Relaxed structures: RuIrCu2Al2

In RuIrCu2Al2, every Ru atom was replaced by Mo, Ag or Pt. Each began in the structure of RuIrCu2Al2, and the atoms and the lattice relaxed within its symmetry.

RuIrCu2Al2 (Fmm2), relaxed in LDA (GPAW):
{"group": "Fmm2", "cell": {"a": 4.599, "b": 9.058, "c": 7.516}, "sites": [["Al", "8c", 0, 0.139, 0.9991], ["Cu", "8b", 0.25, 0.25, 0.2494], ["Ir", "4a", 0, 0, 0.6645], ["Ru", "4a", 0, 0, 0.3385]]}

RuIrCu2Al2 (Fmm2), relaxed in r2SCAN+SOC (our DFT code):
{"group": "Fmm2", "cell": {"a": 4.65, "b": 9.17, "c": 7.59}, "sites": [["Al", "8c", 0, 0.1382, 0.9989], ["Cu", "8b", 0.25, 0.25, 0.2491], ["Ir", "4a", 0, 0, 0.6653], ["Ru", "4a", 0, 0, 0.3388]]}

RuIrCu2Al2 (Fmm2), relaxed in r2SCAN-L (VASP):
{"group": "Fmm2", "cell": {"a": 4.696, "b": 9.306, "c": 7.536}, "sites": [["Al", "8c", 0, 0.1356, 0.9991], ["Cu", "8b", 0.25, 0.25, 0.2495], ["Ir", "4a", 0, 0, 0.6668], ["Ru", "4a", 0, 0, 0.336]]}

RuIrCu2Al2 (Fmm2), relaxed in optB88-vdW (CP2K):
{"group": "Fmm2", "cell": {"a": 4.739, "b": 9.503, "c": 7.497}, "sites": [["Al", "8c", 0, 0.133, 0.999], ["Cu", "8b", 0.25, 0.25, 0.2493], ["Ir", "4a", 0, 0, 0.6694], ["Ru", "4a", 0, 0, 0.3339]]}

MoIrCu2Al2 (Fmm2), relaxed in PBEsol (our DFT code):
{"group": "Fmm2", "cell": {"a": 4.681, "b": 9.083, "c": 7.723}, "sites": [["Al", "8c", 0, 0.1437, 0.997], ["Cu", "8b", 0.25, 0.25, 0.2478], ["Ir", "4a", 0, 0, 0.6624], ["Mo", "4a", 0, 0, 0.3479]]}

MoIrCu2Al2 (Fmm2), relaxed in HSE06 (our DFT code):
{"group": "Fmm2", "cell": {"a": 4.704, "b": 9.202, "c": 7.681}, "sites": [["Al", "8c", 0, 0.1411, 0.9965], ["Cu", "8b", 0.25, 0.25, 0.2473], ["Ir", "4a", 0, 0, 0.662], ["Mo", "4a", 0, 0, 0.3504]]}

MoIrCu2Al2 (Fmm2), relaxed in optB88-vdW (CP2K):
{"group": "Fmm2", "cell": {"a": 4.748, "b": 9.412, "c": 7.707}, "sites": [["Al", "8c", 0, 0.1386, 0.9972], ["Cu", "8b", 0.25, 0.25, 0.2486], ["Ir", "4a", 0, 0, 0.6636], ["Mo", "4a", 0, 0, 0.3448]]}

AgIrCu2Al2 (Fmm2), unstable to distortion according to a learned potential, relaxed in PBEsol (our DFT code):
{"group": "Fmm2", "cell": {"a": 5.055, "b": 9.028, "c": 7.622}, "sites": [["Ag", "4a", 0, 0, 0.3425], ["Al", "8c", 0, 0.1467, 0.9904], ["Cu", "8b", 0.25, 0.25, 0.2319], ["Ir", "4a", 0, 0, 0.7128]]}

AgIrCu2Al2 (Fmm2), unstable to distortion according to a learned potential, relaxed in HSE06 (our DFT code):
{"group": "Fmm2", "cell": {"a": 5.179, "b": 9.083, "c": 7.646}, "sites": [["Ag", "4a", 0, 0, 0.342], ["Al", "8c", 0, 0.1468, 0.9891], ["Cu", "8b", 0.25, 0.25, 0.2291], ["Ir", "4a", 0, 0, 0.7216]]}

AgIrCu2Al2 (Fmm2), unstable to distortion according to a learned potential, relaxed in optB88-vdW (CP2K):
{"group": "Fmm2", "cell": {"a": 5.256, "b": 9.228, "c": 7.711}, "sites": [["Ag", "4a", 0, 0, 0.3426], ["Al", "8c", 0, 0.1476, 0.989], ["Cu", "8b", 0.25, 0.25, 0.2272], ["Ir", "4a", 0, 0, 0.7249]]}

PtIrCu2Al2 (Fmm2), unstable to distortion according to a learned potential, relaxed in r2SCAN (our DFT code):
{"group": "Fmm2", "cell": {"a": 5.226, "b": 9.148, "c": 7.247}, "sites": [["Al", "8c", 0, 0.1418, 0.9996], ["Cu", "8b", 0.25, 0.25, 0.2461], ["Ir", "4a", 0, 0, 0.7093], ["Pt", "4a", 0, 0, 0.2992]]}

PtIrCu2Al2 (Fmm2), unstable to distortion according to a learned potential, relaxed in PBEsol (our DFT code):
{"group": "Fmm2", "cell": {"a": 5.11, "b": 9.154, "c": 7.24}, "sites": [["Al", "8c", 0, 0.14, 0.9993], ["Cu", "8b", 0.25, 0.25, 0.2456], ["Ir", "4a", 0, 0, 0.7014], ["Pt", "4a", 0, 0, 0.3087]]}

PtIrCu2Al2 (Fmm2), unstable to distortion according to a learned potential, relaxed in LDA (GPAW):
{"group": "Fmm2", "cell": {"a": 5.076, "b": 9.07, "c": 7.181}, "sites": [["Al", "8c", 0, 0.1406, 0.9993], ["Cu", "8b", 0.25, 0.25, 0.2456], ["Ir", "4a", 0, 0, 0.7011], ["Pt", "4a", 0, 0, 0.309]]}

PtIrCu2Al2 (Fmm2), unstable to distortion according to a learned potential, relaxed in r2SCAN+SOC (our DFT code):
{"group": "Fmm2", "cell": {"a": 5.18, "b": 9.169, "c": 7.246}, "sites": [["Al", "8c", 0, 0.1406, 0.9997], ["Cu", "8b", 0.25, 0.25, 0.2463], ["Ir", "4a", 0, 0, 0.7052], ["Pt", "4a", 0, 0, 0.3029]]}

PtIrCu2Al2 (Fmm2), unstable to distortion according to a learned potential, relaxed in r2SCAN-L (VASP):
{"group": "Fmm2", "cell": {"a": 5.299, "b": 9.222, "c": 7.25}, "sites": [["Al", "8c", 0, 0.1421, 0.9998], ["Cu", "8b", 0.25, 0.25, 0.2461], ["Ir", "4a", 0, 0, 0.712], ["Pt", "4a", 0, 0, 0.2962]]}

PtIrCu2Al2 (Fmm2), unstable to distortion according to a learned potential, relaxed in HSE06 (our DFT code):
{"group": "Fmm2", "cell": {"a": 5.249, "b": 9.216, "c": 7.202}, "sites": [["Al", "8c", 0, 0.1379, 0.9997], ["Cu", "8b", 0.25, 0.25, 0.2456], ["Ir", "4a", 0, 0, 0.7083], ["Pt", "4a", 0, 0, 0.3011]]}

PtIrCu2Al2 (Fmm2), unstable to distortion according to a learned potential, relaxed in optB88-vdW (CP2K):
{"group": "Fmm2", "cell": {"a": 5.303, "b": 9.404, "c": 7.249}, "sites": [["Al", "8c", 0, 0.1386, 0.9998], ["Cu", "8b", 0.25, 0.25, 0.2452], ["Ir", "4a", 0, 0, 0.7108], ["Pt", "4a", 0, 0, 0.2993]]}

AgIrCu2Al2 (Fmm2), held on the lattice of RuIrCu2Al2, relaxed in r2SCAN (our DFT code):
{"group": "Fmm2", "cell": {"a": 4.654, "b": 9.163, "c": 7.585}, "sites": [["Ag", "4a", 0, 0, 0.3499], ["Al", "8c", 0, 0.1392, 0.9921], ["Cu", "8b", 0.25, 0.25, 0.2348], ["Ir", "4a", 0, 0, 0.6963]]}

AgIrCu2Al2 (Fmm2), held on the lattice of RuIrCu2Al2, relaxed in PBEsol (our DFT code):
{"group": "Fmm2", "cell": {"a": 4.634, "b": 9.123, "c": 7.585}, "sites": [["Ag", "4a", 0, 0, 0.3495], ["Al", "8c", 0, 0.1396, 0.9924], ["Cu", "8b", 0.25, 0.25, 0.2356], ["Ir", "4a", 0, 0, 0.6946]]}

AgIrCu2Al2 (Fmm2), held on the lattice of RuIrCu2Al2, relaxed in HSE06 (our DFT code):
{"group": "Fmm2", "cell": {"a": 4.685, "b": 9.285, "c": 7.459}, "sites": [["Ag", "4a", 0, 0, 0.3468], ["Al", "8c", 0, 0.1361, 0.9924], ["Cu", "8b", 0.25, 0.25, 0.2342], ["Ir", "4a", 0, 0, 0.7]]}

AgIrCu2Al2 (Fmm2), held on the lattice of RuIrCu2Al2, relaxed in optB88-vdW (CP2K):
{"group": "Fmm2", "cell": {"a": 4.74, "b": 9.502, "c": 7.496}, "sites": [["Ag", "4a", 0, 0, 0.3482], ["Al", "8c", 0, 0.1355, 0.9921], ["Cu", "8b", 0.25, 0.25, 0.2324], ["Ir", "4a", 0, 0, 0.7028]]}
